Crystal record: Ta2Nb3WC6 (P3m1)

This crystal was derived from Ta2Nb3VC6 (P3m1; itself made from TaC by substitution) by replacing V by W.

Method
The geometry is from r2SCAN (our DFT code, 500 eV cutoff) under symmetry constraints. Single-point runs followed with the hybrid HSE06 (our DFT code). Values from PBEsol (our DFT code) follow a separate relaxation.

Computing times, on virtual CPUs of a shared AMD EPYC server
Method | k-points | One run
r2SCAN (our DFT code) | 12×12×2 | 68 s on 1 CPU
PBEsol (our DFT code) | 12×12×2 | 36 s on 1 CPU
v2-sregTM (VASP) | 12×12×2 | not given
SCAN (VASP) | 12×12×2 | not given
HSE06 (our DFT code) | 11×11×2 | 68 s on 4 CPUs
HSEsol (our DFT code) | 11×11×2 | 67 s on 4 CPUs
One run is the wall time to compute the 12-atom cell from scratch, at fixed geometry with those k-points, plus any analysis of its bands, orbitals and charges, which differs between methods.

The formation energy's elemental references include diamond-cubic C. HSE06 tends to make a metal's bands too wide and its moments too large, so a GGA is often nearer to measurement. The density of states is a broadened average over interpolated bands, and can be 20% or more from the value at the Fermi level itself.

Structure
data_Ta2Nb3WC6
_symmetry_space_group_name_H-M 'P3m1'
_symmetry_Int_Tables_number 156
_cell_length_a 3.15
_cell_length_b 3.15
_cell_length_c 15.428
_cell_angle_alpha 90
_cell_angle_beta 90
_cell_angle_gamma 120
loop_
_atom_site_label
_atom_site_fract_x
_atom_site_fract_y
_atom_site_fract_z
C1 0.6667 0.3333 0.0784
C2 0 0 0.2474
C3 0.3333 0.6667 0.4163
C4 0.6667 0.3333 0.5859
C5 0 0 0.7526
C6 0.3333 0.6667 0.9191
W1 0 0 0.9994
Nb1 0.3333 0.6667 0.1645
Nb2 0.6667 0.3333 0.3321
Nb3 0 0 0.5006
Ta1 0.3333 0.6667 0.6678
Ta2 0.6667 0.3333 0.836

Properties
Property | r2SCAN | HSE06 | PBEsol
Formation energy (eV/atom) | −0.559 | n/a | −0.519
Volume per atom (Å³) | 11.05 | n/a | 10.85
Bulk modulus (GPa) | n/a | n/a | 340
Density of states within 0.4 eV of E_F (states/eV per atom) | 0.36 | 0.31 | 0.37

It has no band gap in r2SCAN, and the states at the Fermi level are mainly Nb d, C p and Ta d. It has none in HSE06 or HSEsol either.

Stability
At 0 K, PBEsol finds an imaginary vibration in a supercell of 600 atoms, which may only come from too few k-points.